Crystal record: Zr2NiSi2 (P4/mbm)

Zr2NiSi2 was derived from Zr2RuSi2 (P4/mbm) by replacing Ru by Ni.

r2SCAN: meta-GGA DFT (our DFT code), gave the structure
PBEsol: plane-wave DFT (our DFT code), relaxed for itself

Computing times, on virtual CPUs of a shared AMD EPYC server
Method | k-points | One run
r2SCAN (our DFT code) | 5×5×7 | 20 s on 1 CPU
PBEsol (our DFT code) | 5×5×7 | 22 s on 1 CPU
rSCAN (VASP) | 5×5×7 | not given
mBEEF (VASP) | 5×5×7 | not given
HSE06 (our DFT code) | 5×5×7 | 52 s on 4 CPUs
PBEsol+DMFT (w2dynamics) | 8×6×6 | not given
One run is the wall time to compute the 10-atom cell from scratch, at fixed geometry with those k-points, plus any analysis of its bands, orbitals and charges, which differs between methods. DMFT's k-points and times are for primitive cells, which can have fewer atoms, and one run covers its bands and all the iterations of its loop.

The properties listed below are for a state with no moment on Ni. The resistivity is only the part that phonons cause in a perfect, ordered crystal, by the Boltzmann equation with harmonic phonons and no thermal expansion. In tests, half of 74 compounds measured 1.1 to 2 times r2SCAN's value, or 1.2 to 2.1 times PBEsol's, in part from their defects. A quarter measured more, carbides often several times as much, and a few about a third less than was computed. The mean over directions is the inverse of the mean conductivity, and is near a polycrystal's value.

The crystal is tetragonal (P4/mbm). Its primitive cell in extended XYZ format, in Å:
10
Lattice="6.2426 0 0 0 6.2426 0 0 0 4.1211" pbc="T T T"
Si 2.28 5.401 2.061
Si 3.963 0.841 2.061
Si 0.841 2.28 2.061
Si 5.401 3.963 2.061
Zr 1.074 4.195 0
Zr 5.168 2.047 0
Zr 2.047 1.074 0
Zr 4.195 5.168 0
Ni 0 0 2.061
Ni 3.121 3.121 2.061

Method | Formation energy (eV/atom) | Volume per atom (Å³) | Resistivity from phonons at 300 K (mean over directions), in μΩ cm | Bulk modulus (GPa)
r2SCAN | −0.836 | 16.06 | 53.8 | n/a
PBEsol | −0.886 | 15.76 | 60.3 | 162

It has no band gap in r2SCAN, and the states at the Fermi level are mainly Zr d and Ni d. It has none in HSE06 either. Dynamical mean-field theory (PBEsol+DMFT in w2dynamics; U = 8.5 eV and J = 0.93 eV on Ni d) describes the paramagnet at 600 K. Such results depend on U and J. The paramagnet is a Fermi liquid. It has a mass enhancement of 1.1 and no large unscreened d moment.

At 0 K, r2SCAN finds no imaginary vibration in a supercell of 120 atoms.